Crystal record: ScCa2BiO6 (R3)

ScCa2BiO6 was derived from ScZn2BiO6 (R3) by replacing Zn by Ca.

r2SCAN: meta-GGA DFT (our DFT code), gave the structure
HSE06: hybrid DFT (our DFT code), at the r2SCAN geometry
PBEsol: plane-wave DFT (our DFT code), relaxed for itself

Computing times, on virtual CPUs of a shared AMD EPYC server
Method | k-points | One run
r2SCAN (our DFT code) | 6×6×6 | 64 s on 1 CPU
PBEsol (our DFT code) | 6×6×6 | 37 s on 1 CPU
r2SCAN+D3(BJ)-ATM (our DFT code) | 6×6×6 | 38 s on 1 CPU
mBEEF (VASP) | 6×6×6 | not given
HSE06 (our DFT code) | 3×3×3 | 36 s on 1 CPU
DD-RSH-CAM (our DFT code) | 3×3×3 | 52 s on 1 CPU
RPA@r2SCAN (VASP) | n/a | not given
One run is the wall time to compute the 10-atom cell from scratch, at fixed geometry with those k-points, plus any analysis of its bands, orbitals and charges, which differs between methods. One run of DD-RSH-CAM (our DFT code) leaves out the run for its permittivity. The RPA's time for a cell covers about twenty starts of its program, on the primitive cell and several k-meshes, which count as one run.

Spin-orbit coupling is left out of the properties listed below, though the crystal holds Bi.

Property | r2SCAN | HSE06 | PBEsol
Band gap (eV) | 2.82 | 3.88 | 2.29
Formation energy (eV/atom) | −2.665 | n/a | −2.517
Volume per atom (Å³) | 13.22 | n/a | 13.13
Mean static permittivity | 16.3 | n/a | 17.2
Bulk modulus (GPa) | n/a | n/a | 132
Harmonic-mean hole mass (m_e) | n/a | n/a | 3.07

In r2SCAN the gap is indirect; the valence edge is mainly O p; the conduction edge is mainly O p, Bi s and Sc d. The hybrid DD-RSH-CAM in our DFT code disagrees on the band gap, giving 5.09 eV.

At 0 K, r2SCAN finds no imaginary vibration at the zone centre. The RPA's numerical error is about 5 meV per atom in a crystal with a clear gap and 15 in one without, or at times three times that, so it doesn't resolve smaller differences. In RPA@r2SCAN (VASP), at the r2SCAN geometry, this crystal's formation energy from the elements is −2.670 eV/atom.

data_ScCa2BiO6
_symmetry_space_group_name_H-M 'R3'
_symmetry_Int_Tables_number 146
_cell_length_a 5.665
_cell_length_b 5.665
_cell_length_c 14.274
_cell_angle_alpha 90
_cell_angle_beta 90
_cell_angle_gamma 120
loop_
_atom_site_label
_atom_site_fract_x
_atom_site_fract_y
_atom_site_fract_z
O1 0.0152 0.408 0.2609
O2 0.2585 0.3169 0.0942
Sc1 0 0 0.4973
Ca1 0 0 0.2244
Ca2 0 0 0.7236
Bi1 0 0 0.0004

Ca has 6 O at 2.33 to 2.49 Å; Sc has 6 O at 2.06 to 2.16 Å; Bi has 6 O at 2.08 to 2.13 Å.